Relaxed structures: NbWMoS6

In a sheet of NbWMoS6, every Mo atom was replaced by Ti, V, Zr or Re. Each began in the structure of NbWMoS6, and the atoms and the in-plane lattice relaxed within its symmetry.

A sheet of NbWMoS6, relaxed in PBE (VASP):
9
Lattice="3.2517 0 0 -1.6258 8.4597 0 0 0 16.148" pbc="T T F"
S 0 1.843 6.534
S 1.626 4.749 6.505
S 0 7.513 6.531
Mo 1.626 0.912 8.073
Nb 0 3.784 8.073
W 1.626 6.594 8.073
S 0 1.843 9.613
S 1.626 4.749 9.642
S 0 7.513 9.616

A sheet of NbWTiS6, relaxed in PBE (VASP):
9
Lattice="3.2766 0 0 -1.6383 8.5978 0 0 0 16.1293" pbc="T T F"
S 0 1.923 6.545
S 1.638 4.812 6.482
S 0 7.604 6.536
Ti 1.638 0.922 8.065
Nb 0 3.889 8.065
W 1.638 6.653 8.065
S 0 1.923 9.584
S 1.638 4.812 9.647
S 0 7.604 9.593

A sheet of NbWVS6, relaxed in PBE (VASP) (doubtful):
9
Lattice="3.2391 0 0 -1.6196 8.4105 0 0 0 16.1185" pbc="T T F"
S 1.62 4.726 6.477
S 0 7.502 6.514
S 0 1.807 6.584
V 1.62 0.844 8.059
Nb 0 3.778 8.059
W 1.62 6.577 8.059
S 0 1.807 9.535
S 1.62 4.726 9.642
S 0 7.502 9.605

A sheet of NbWZrS6, relaxed in PBE (VASP):
9
Lattice="3.3488 0 0 -1.6744 8.8165 0 0 0 16.1791" pbc="T T F"
S 0 2.079 6.507
S 1.674 4.928 6.52
S 0 7.695 6.551
Zr 1.674 0.964 8.09
Nb 0 4.026 8.09
W 1.674 6.77 8.09
S 0 7.695 9.628
S 0 2.079 9.672
S 1.674 4.928 9.659

A sheet of NbWReS6, relaxed in PBE (VASP):
9
Lattice="3.2065 0 0 -1.6033 8.3241 0 0 0 16.1402" pbc="T T F"
S 0 1.807 6.523
S 1.603 4.668 6.466
S 0 7.411 6.507
Re 1.603 0.892 8.07
Nb 0 3.712 8.07
W 1.603 6.491 8.07
S 0 1.807 9.617
S 0 7.411 9.634
S 1.603 4.668 9.674
